Relaxed structures: BiSeO3Cl

One point defect at a time was put into BiSeO3Cl: Se vacancy; F interstitial. The perfect cell has 24 atoms. Its lattice was held, and the atoms relaxed.

BiSeO3Cl (P212121), relaxed in r2SCAN:
{"group": "P2_12_12_1", "cell": {"a": 6.537, "b": 7.999, "c": 8.649}, "sites": [["Bi", "4a", 0.0346, 0.1947, 0.3275], ["Cl", "4a", 0.2476, 0.5175, 0.8552], ["O", "4a", 0.1172, 0.8888, 0.3532], ["O", "4a", 0.1694, 0.8788, 0.9653], ["O", "4a", 0.2343, 0.1548, 0.1286], ["Se", "4a", 0.1545, 0.0934, 0.9493]]}

A neutral Se vacancy in BiSeO3Cl (P212121), 24-atom cell, spin-polarized, relaxed in r2SCAN:
23
Lattice="6.5371 0 0 0 7.9987 0 0 0 8.6489" pbc="T T T"
O 4.238 4.837 0.464
Se 4.153 3.122 0.574
O 1.304 1.253 0.719
Cl 4.833 7.741 1.274
O 5.624 3.02 1.482
Bi 6.184 5.421 1.521
Cl 1.656 3.719 2.931
O 0.895 7.047 2.864
Bi 0.037 1.59 3.14
O 5.077 5.184 3.321
Se 2.35 7.218 3.712
O 2.114 0.906 4.076
O 5.637 2.941 4.667
Se 5.768 4.672 4.822
O 1.949 6.461 5.192
Cl 5.191 0.121 5.265
O 4.411 4.875 5.78
Bi 3.396 2.051 6.006
Bi 3.18 6.427 6.993
O 2.715 0.499 7.128
Cl 1.444 4.33 7.489
O 4.705 2.639 7.7
O 0.574 1.18 8.409

A neutral Se vacancy in BiSeO3Cl (P212121), 24-atom cell, spin-polarized, relaxed in PBEsol:
23
Lattice="6.4781 0 0 0 7.9235 0 0 0 8.6941" pbc="T T T"
O 4.214 4.831 0.409
Se 4.128 3.104 0.513
O 1.308 1.293 0.758
Cl 4.762 7.743 1.404
O 5.586 3.006 1.468
Bi 6.157 5.353 1.55
Cl 1.607 3.729 2.92
O 0.917 7.021 2.858
Bi 0.038 1.504 3.092
O 4.99 5.118 3.344
Se 2.376 7.151 3.749
O 2.149 0.936 4.08
O 5.564 2.829 4.677
Se 5.676 4.578 4.839
Cl 5.126 0.05 5.244
O 1.902 6.42 5.227
O 4.292 4.743 5.784
Bi 3.428 2.018 5.974
Bi 3.176 6.39 7.034
O 2.696 0.533 7.192
O 4.734 2.613 7.699
Cl 1.289 4.598 7.668
O 0.62 0.872 8.545

A neutral F interstitial in BiSeO3Cl (P212121), 24-atom cell, spin-polarized, relaxed in r2SCAN:
25
Lattice="6.5371 0 0 0 7.9987 0 0 0 8.6489" pbc="T T T"
O 4.365 4.947 0.174
Se 4.268 3.215 0.314
O 1.483 1.288 1.087
Cl 4.869 7.851 1.083
O 5.762 3.145 1.205
Bi 6.302 5.576 1.488
Bi 6.395 1.742 2.904
Cl 1.616 3.941 2.947
O 0.643 7.156 3.056
O 5.043 5.167 3.224
F 4.147 1.855 3.296
Se 2.113 7.405 3.894
O 1.787 1.015 4.361
O 5.765 3.14 4.799
Se 5.656 4.863 4.79
O 1.763 6.586 5.361
Bi 3.613 2.346 5.476
Cl 5.011 0.097 5.63
O 4.134 4.868 5.592
Bi 3.084 6.257 7.073
O 2.515 0.88 7.296
Cl 1.615 4.115 7.304
O 4.814 2.691 7.468
Se 1.132 0.695 8.229
O 1.118 6.999 8.33

A neutral F interstitial in BiSeO3Cl (P212121), 24-atom cell, spin-polarized, relaxed in PBEsol:
25
Lattice="6.4781 0 0 0 7.9235 0 0 0 8.6941" pbc="T T T"
O 4.303 4.974 0.14
Se 4.196 3.227 0.267
Cl 4.875 7.84 1.043
O 1.501 1.248 1.099
O 5.667 3.172 1.206
Bi 6.262 5.552 1.485
Bi 6.369 1.708 2.86
Cl 1.599 3.958 2.907
O 0.6 7.131 3.089
O 4.953 5.162 3.217
F 4.143 1.663 3.389
Se 2.073 7.375 3.958
O 1.708 1.069 4.412
O 5.727 3.1 4.784
Se 5.586 4.834 4.778
O 1.685 6.535 5.412
Bi 3.612 2.319 5.572
O 4.062 4.794 5.603
Cl 4.96 7.915 5.754
Bi 3.043 6.273 7.134
Cl 1.677 3.986 7.292
O 2.546 0.779 7.37
O 4.831 2.685 7.492
Se 1.081 0.68 8.271
O 1.148 6.865 8.404

A neutral F interstitial in BiSeO3Cl (P212121), 24-atom cell, spin-polarized, relaxed in HSE06:
25
Lattice="6.7235 0 0 0 8.0307 0 0 0 8.6733" pbc="T T T"
O 4.545 4.97 0.155
Se 4.416 3.266 0.312
O 1.48 1.327 1.082
Cl 5.101 7.903 1.088
O 5.889 3.154 1.216
Bi 6.453 5.62 1.529
Bi 6.544 1.768 2.891
Cl 1.546 3.956 2.95
O 0.647 7.19 3.081
O 5.202 5.207 3.245
F 4.313 1.803 3.341
Se 2.125 7.458 3.882
O 1.834 1.023 4.344
O 5.868 3.164 4.795
Se 5.772 4.872 4.806
O 1.842 6.633 5.355
Bi 3.774 2.326 5.514
O 4.245 4.876 5.577
Cl 5.121 0.083 5.709
Bi 3.168 6.232 7.017
O 2.561 0.901 7.338
Cl 1.733 4.118 7.269
O 4.926 2.717 7.492
Se 1.229 0.65 8.281
O 1.216 7.017 8.412
